Relaxed structures: PbO

A uniaxial stress strained PbO along [001]. Positive strain is tensile. The atoms and the rest of the lattice relaxed, so that the only stress is the imposed one.

PbO (P4/nmm), relaxed in LDA (SIESTA):
{"group": "P4/nmm", "origin": 2, "cell": {"a": 4.002, "c": 4.717}, "sites": [["O", "2a", 0.25, 0.75, 0], ["Pb", "2c", 0.25, 0.25, 0.75]]}

PbO (P4/nmm), -3% uniaxial strain along [001], relaxed in r2SCAN+rVV10 (VASP) (doubtful: the pseudopotential, basis or grid may have caused an error):
{"group": "P4/nmm", "origin": 2, "cell": {"a": 4.009, "c": 4.839}, "sites": [["O", "2a", 0.25, 0.75, 0], ["Pb", "2c", 0.25, 0.25, 0.757]]}

PbO (P4/nmm), -3% uniaxial strain along [001], relaxed in rev-vdW-DF2 (VASP) (doubtful: the pseudopotential, basis or grid may have caused an error):
{"group": "P4/nmm", "origin": 2, "cell": {"a": 4.049, "c": 4.888}, "sites": [["O", "2a", 0.25, 0.75, 0], ["Pb", "2c", 0.25, 0.25, 0.7586]]}

PbO (P4/nmm), -3% uniaxial strain along [001], relaxed in LDA (SIESTA):
{"group": "P4/nmm", "origin": 2, "cell": {"a": 4.023, "c": 4.576}, "sites": [["O", "2a", 0.25, 0.75, 0], ["Pb", "2c", 0.25, 0.25, 0.745]]}

PbO (P4/nmm), -1.5% uniaxial strain along [001], relaxed in r2SCAN+rVV10 (VASP) (doubtful: the pseudopotential, basis or grid may have caused an error):
{"group": "P4/nmm", "origin": 2, "cell": {"a": 4.0, "c": 4.914}, "sites": [["O", "2a", 0.25, 0.75, 0], ["Pb", "2c", 0.25, 0.25, 0.7596]]}

PbO (P4/nmm), -1.5% uniaxial strain along [001], relaxed in rev-vdW-DF2 (VASP) (doubtful: the pseudopotential, basis or grid may have caused an error):
{"group": "P4/nmm", "origin": 2, "cell": {"a": 4.04, "c": 4.963}, "sites": [["O", "2a", 0.25, 0.75, 0], ["Pb", "2c", 0.25, 0.25, 0.7612]]}

PbO (P4/nmm), -1.5% uniaxial strain along [001], relaxed in LDA (SIESTA):
{"group": "P4/nmm", "origin": 2, "cell": {"a": 4.012, "c": 4.647}, "sites": [["O", "2a", 0.25, 0.75, 0], ["Pb", "2c", 0.25, 0.25, 0.7475]]}

PbO (P4/nmm), +1.5% uniaxial strain along [001], relaxed in r2SCAN+rVV10 (VASP) (doubtful: the pseudopotential, basis or grid may have caused an error):
{"group": "P4/nmm", "origin": 2, "cell": {"a": 3.984, "c": 5.064}, "sites": [["O", "2a", 0.25, 0.75, 0], ["Pb", "2c", 0.25, 0.25, 0.7648]]}

PbO (P4/nmm), +1.5% uniaxial strain along [001], relaxed in rev-vdW-DF2 (VASP) (doubtful: the pseudopotential, basis or grid may have caused an error):
{"group": "P4/nmm", "origin": 2, "cell": {"a": 4.026, "c": 5.114}, "sites": [["O", "2a", 0.25, 0.75, 0], ["Pb", "2c", 0.25, 0.25, 0.7665]]}

PbO (P4/nmm), +1.5% uniaxial strain along [001], relaxed in LDA (SIESTA):
{"group": "P4/nmm", "origin": 2, "cell": {"a": 3.993, "c": 4.788}, "sites": [["O", "2a", 0.25, 0.75, 0], ["Pb", "2c", 0.25, 0.25, 0.7525]]}

PbO (P4/nmm), +3% uniaxial strain along [001], relaxed in r2SCAN+rVV10 (VASP) (doubtful: the pseudopotential, basis or grid may have caused an error):
{"group": "P4/nmm", "origin": 2, "cell": {"a": 3.977, "c": 5.139}, "sites": [["O", "2a", 0.25, 0.75, 0], ["Pb", "2c", 0.25, 0.25, 0.7674]]}

PbO (P4/nmm), +3% uniaxial strain along [001], relaxed in rev-vdW-DF2 (VASP) (doubtful: the pseudopotential, basis or grid may have caused an error):
{"group": "P4/nmm", "origin": 2, "cell": {"a": 4.02, "c": 5.19}, "sites": [["O", "2a", 0.25, 0.75, 0], ["Pb", "2c", 0.25, 0.25, 0.7691]]}

PbO (P4/nmm), +3% uniaxial strain along [001], relaxed in LDA (SIESTA):
{"group": "P4/nmm", "origin": 2, "cell": {"a": 3.985, "c": 4.859}, "sites": [["O", "2a", 0.25, 0.75, 0], ["Pb", "2c", 0.25, 0.25, 0.7551]]}

PbO (P4/nmm), +3% uniaxial strain along [001], other dimensions held, relaxed in r2SCAN+rVV10 (VASP) (doubtful: the pseudopotential, basis or grid may have caused an error):
{"group": "P4/nmm", "origin": 2, "cell": {"a": 3.991, "c": 5.139}, "sites": [["O", "2a", 0.25, 0.75, 0], ["Pb", "2c", 0.25, 0.25, 0.7683]]}

PbO (P4/nmm), +3% uniaxial strain along [001], other dimensions held, relaxed in rev-vdW-DF2 (VASP) (doubtful: the pseudopotential, basis or grid may have caused an error):
{"group": "P4/nmm", "origin": 2, "cell": {"a": 4.033, "c": 5.19}, "sites": [["O", "2a", 0.25, 0.75, 0], ["Pb", "2c", 0.25, 0.25, 0.77]]}

PbO (P4/nmm), +3% uniaxial strain along [001], other dimensions held, relaxed in LDA (SIESTA):
{"group": "P4/nmm", "origin": 2, "cell": {"a": 4.002, "c": 4.859}, "sites": [["O", "2a", 0.25, 0.75, 0], ["Pb", "2c", 0.25, 0.25, 0.7564]]}
